Tetragonal Fe3Pt2Pd2Ni3 from first principles

The starting structure is that of NiFe (P4/mmm), with 2/5 of the Fe replaced by Pt and 2/5 of the Ni replaced by Pd in one ordered arrangement.

Structure relaxed by PBEsol in our DFT code. Also run on that structure: r2SCAN (VASP). Relaxed separately: the machine-learned potential MACE-MPA-0.

Computing times, on virtual CPUs of a shared AMD EPYC server
Method | k-points | One run
PBEsol (our DFT code) | 11×11×2 | 98 s on 2 CPUs
r2SCAN (VASP) | 11×11×2 | not given
v2-sregTM (VASP) | 11×11×2 | not given
MACE-MPA-0 | n/a | under 1 s on 1 CPU
PBEsol+DMFT (w2dynamics) | 14×14×2 | not given
One run is the wall time to compute the 10-atom cell from scratch, at fixed geometry with those k-points, plus any analysis of its bands, orbitals and charges, which differs between methods. DMFT's k-points and times are for primitive cells, which can have fewer atoms, and one run covers its bands and all the iterations of its loop.

The density of states is a broadened average over interpolated bands, and can be 20% or more from the value at the Fermi level itself. Bulk Fe3Pt2Pd2Ni3 was computed with parallel spins. At its relaxed geometry under PBEsol, the lower of two antiparallel starts ends within 15 meV per magnetic atom, so the true order is left open.

Formation energy (eV/atom): PBEsol gives −0.038, MACE-MPA-0 gives −0.062
Bulk modulus (GPa): PBEsol gives 223, MACE-MPA-0 gives 193
Density of states within 0.4 eV of E_F (states/eV per atom): PBEsol gives 1.06, r2SCAN gives 0.79
Shear modulus (GPa): PBEsol gives 90, MACE-MPA-0 gives 75

The force field EAM disagrees on the shear modulus, giving 49 GPa.

At 0 K, PBEsol finds no imaginary vibration at the zone centre.

data_Fe3Pt2Pd2Ni3
_symmetry_space_group_name_H-M 'P4mm'
_symmetry_Int_Tables_number 99
_cell_length_a 2.647
_cell_length_b 2.647
_cell_length_c 17.988
_cell_angle_alpha 90
_cell_angle_beta 90
_cell_angle_gamma 90
loop_
_atom_site_label
_atom_site_fract_x
_atom_site_fract_y
_atom_site_fract_z
Fe1 0 0 0.4028
Fe2 0 0 0.5843
Fe3 0 0 0.7922
Ni1 0.5 0.5 0.1104
Ni2 0.5 0.5 0.3132
Ni3 0.5 0.5 0.4933
Pd1 0.5 0.5 0.6881
Pd2 0.5 0.5 0.894
Pt1 0 0 0.0112
Pt2 0 0 0.2105